Relaxed structures: Cd4Se3Te

In Cd4Se3Te, one Te atom in 4 was replaced by Sb, I or Bi. All runs used one cell of 32 atoms, in which the atoms and the lattice relaxed.

Sb substituting for Te in Cd4Se3Te (Pc), 1 in 4, relaxed in r2SCAN:
32
Lattice="-4.651 -0.0035 -7.4199 3.8502 7.7026 -7.4077 3.8418 -7.7003 -7.4097" pbc="T T T"
Te 3.044 0.659 -17.059
Cd 2.204 3.32 -16.608
Se -0.109 -4.494 -15.32
Se -0.114 3.227 -15.294
Cd 3.585 -0.738 -14.643
Sb 1.102 -0.701 -13.436
Se 5.448 0.682 -13.415
Cd 0.286 -3.286 -12.959
Cd 4.607 3.186 -12.986
Cd 0.265 4.365 -12.92
Se 2.278 -4.493 -11.588
Se -2.028 -3.252 -11.582
Se 2.327 3.29 -11.588
Se -2.046 4.474 -11.591
Cd 1.639 -7.003 -11.061
Cd 5.741 -0.686 -11.149
Cd 1.72 0.773 -11.141
Te -0.776 0.686 -9.799
Se 3.468 -0.654 -9.727
Cd 2.679 -3.186 -9.307
Cd 2.679 4.544 -9.256
Cd -1.631 3.329 -9.216
Se 0.398 -3.242 -7.897
Se 0.396 4.458 -7.881
Cd 3.825 -7.009 -7.489
Cd -0.276 -0.729 -7.42
Cd 3.807 0.698 -7.401
Te -2.72 -0.7 -6.028
Se 1.501 0.672 -6.047
Cd 0.715 3.175 -5.561
Cd 1.878 -0.718 -3.806
Se -0.36 -0.668 -2.334

Sb substituting for Te in Cd4Se3Te (Pc), 1 in 4, relaxed in PBEsol:
32
Lattice="-4.5564 -0.0038 -7.3613 3.8455 7.6233 -7.3949 3.8305 -7.6143 -7.3934" pbc="T T T"
Te 3.113 0.676 -17.042
Cd 2.259 3.289 -16.536
Se -0.03 -4.435 -15.218
Se -0.025 3.19 -15.21
Cd 3.582 -0.712 -14.653
Sb 1.179 -0.711 -13.374
Se 5.442 0.674 -13.409
Cd 4.612 3.148 -12.957
Cd 0.33 -3.252 -12.862
Cd 0.326 4.317 -12.847
Se 2.332 -4.436 -11.548
Se -1.956 -3.214 -11.503
Se 2.365 3.231 -11.548
Se -1.953 4.433 -11.513
Cd 5.72 -0.66 -11.149
Cd 1.698 0.745 -11.086
Cd 1.681 -6.921 -11.035
Se 3.481 -0.644 -9.706
Te -0.729 0.7 -9.705
Cd 2.696 -3.15 -9.274
Cd 2.698 4.487 -9.245
Cd -1.576 3.311 -9.144
Se 0.442 -3.203 -7.86
Se 0.453 4.422 -7.854
Cd 3.809 -6.934 -7.477
Cd -0.234 -0.719 -7.366
Cd 3.808 0.684 -7.401
Te -2.653 -0.704 -5.987
Se 1.541 0.671 -6.021
Cd 0.748 3.154 -5.552
Cd 1.885 -0.695 -3.786
Se -0.335 -0.667 -2.325

I substituting for Te in Cd4Se3Te (Pc), 1 in 4, relaxed in r2SCAN:
32
Lattice="-4.6586 -0.0004 -7.5775 3.8304 7.7011 -7.5531 3.8253 -7.6961 -7.5507" pbc="T T T"
Te 2.984 0.708 -17.476
Cd 2.174 3.375 -16.931
Se -0.131 -4.448 -15.606
Se -0.13 3.261 -15.575
Cd 3.767 -0.704 -15.211
I 1.097 -0.686 -13.709
Se 5.377 0.678 -13.674
Cd 4.568 3.202 -13.242
Cd 0.252 4.38 -13.161
Cd 0.202 -3.586 -13.129
Se 2.311 -4.451 -11.794
Se -2.059 -3.236 -11.797
Se 2.293 3.259 -11.817
Se -2.046 4.451 -11.811
Cd 5.733 -0.71 -11.422
Cd 1.631 -6.983 -11.303
Cd 1.669 0.801 -11.155
Se 3.469 -0.691 -9.938
Te -0.834 0.671 -9.932
Cd 2.664 4.531 -9.472
Cd 2.614 -3.204 -9.441
Cd -1.646 3.343 -9.41
Se 0.363 -3.23 -8.012
Se 0.382 4.435 -8.03
Cd 3.647 0.791 -7.754
Cd 3.796 -6.996 -7.636
Cd -0.297 -0.704 -7.527
Te -2.743 -0.671 -6.139
Se 1.538 0.651 -6.15
Cd 0.755 3.178 -5.686
Cd 1.853 -0.696 -3.861
Se -0.382 -0.649 -2.366

I substituting for Te in Cd4Se3Te (Pc), 1 in 4, relaxed in PBEsol:
32
Lattice="-4.6173 -0.0002 -7.506 3.7945 7.6263 -7.4808 3.7894 -7.621 -7.478" pbc="T T T"
Te 2.954 0.701 -17.309
Cd 2.152 3.338 -16.771
Se -0.132 -4.404 -15.458
Se -0.131 3.235 -15.426
Cd 3.708 -0.696 -15.054
I 1.082 -0.675 -13.577
Se 5.329 0.67 -13.546
Cd 4.525 3.169 -13.115
Cd 0.205 -3.529 -13.008
Cd 0.249 4.339 -13.035
Se 2.288 -4.408 -11.682
Se -2.041 -3.206 -11.686
Se 2.271 3.231 -11.705
Se -2.029 4.404 -11.699
Cd 5.683 -0.704 -11.314
Cd 1.612 -6.916 -11.193
Cd 1.65 0.789 -11.054
Se 3.439 -0.689 -9.846
Te -0.829 0.663 -9.835
Cd 2.635 4.489 -9.38
Cd 2.587 -3.174 -9.35
Cd -1.632 3.307 -9.32
Se 0.375 4.39 -7.954
Se 0.355 -3.199 -7.935
Cd 3.624 0.78 -7.677
Cd 3.762 -6.929 -7.564
Cd -0.295 -0.696 -7.453
Te -2.719 -0.663 -6.081
Se 1.526 0.644 -6.091
Cd 0.746 3.147 -5.632
Cd 1.841 -0.689 -3.824
Se -0.375 -0.642 -2.347

Bi substituting for Te in Cd4Se3Te (Pc), 1 in 4, spin-polarized, relaxed in r2SCAN:
32
Lattice="-4.7152 0.0061 -7.4734 3.8199 7.7135 -7.4189 3.7997 -7.6789 -7.3939" pbc="T T T"
Cd 0.999 -0.668 -18.574
Te 2.938 0.671 -17.029
Cd 2.103 3.349 -16.646
Se -0.219 -4.473 -15.388
Se -0.237 3.287 -15.364
Cd 3.614 -0.692 -14.626
Bi 0.959 -0.668 -13.492
Se 5.419 0.728 -13.359
Cd 0.195 -3.345 -12.994
Cd 4.542 3.24 -13.003
Cd 0.174 4.39 -12.979
Se 2.193 -4.483 -11.59
Se -2.116 -3.244 -11.615
Se 2.252 3.351 -11.628
Se -2.133 4.472 -11.645
Cd 1.749 0.821 -11.157
Cd 1.551 -6.993 -11.058
Te -0.811 0.682 -9.891
Se 3.417 -0.644 -9.733
Cd 2.614 -3.169 -9.312
Cd -1.68 3.319 -9.274
Cd 2.618 4.577 -9.282
Se 0.332 -3.229 -7.913
Se 0.332 4.46 -7.896
Cd 3.797 -6.996 -7.477
Cd -0.347 -0.701 -7.48
Cd 3.706 0.761 -7.449
Te -2.778 -0.683 -6.062
Se 1.424 0.671 -6.062
Cd 0.677 3.18 -5.569
Cd 1.863 -0.706 -3.821
Se -0.381 -0.652 -2.346

Bi substituting for Te in Cd4Se3Te (Pc), 1 in 4, spin-polarized, relaxed in PBEsol (doubtful):
32
Lattice="-4.6009 -0.0011 -7.3547 3.8409 7.6598 -7.3655 3.819 -7.6376 -7.3541" pbc="T T T"
Te 3.063 0.679 -16.948
Cd 2.218 3.306 -16.482
Se -0.082 -4.455 -15.204
Se -0.084 3.231 -15.182
Cd 3.645 -0.701 -14.573
Bi 1.119 -0.713 -13.331
Se 5.458 0.708 -13.32
Cd 4.586 3.179 -12.905
Cd 0.269 -3.331 -12.824
Cd 0.273 4.351 -12.822
Se 2.285 -4.463 -11.494
Se -2.017 -3.228 -11.472
Se 2.33 3.294 -11.514
Se -2.012 4.452 -11.498
Cd 5.726 -0.663 -11.076
Cd 1.645 -6.951 -10.978
Cd 1.743 0.814 -11.001
Se 3.471 -0.652 -9.657
Te -0.749 0.696 -9.722
Cd 2.662 -3.159 -9.233
Cd 2.684 4.537 -9.204
Cd -1.599 3.314 -9.143
Se 0.403 -3.21 -7.836
Se 0.422 4.434 -7.834
Cd 3.819 -6.953 -7.442
Cd -0.279 -0.718 -7.366
Cd 3.75 0.741 -7.378
Te -2.691 -0.705 -5.975
Se 1.486 0.679 -6.008
Cd 0.716 3.167 -5.529
Cd 1.882 -0.701 -3.791
Se -0.339 -0.662 -2.324
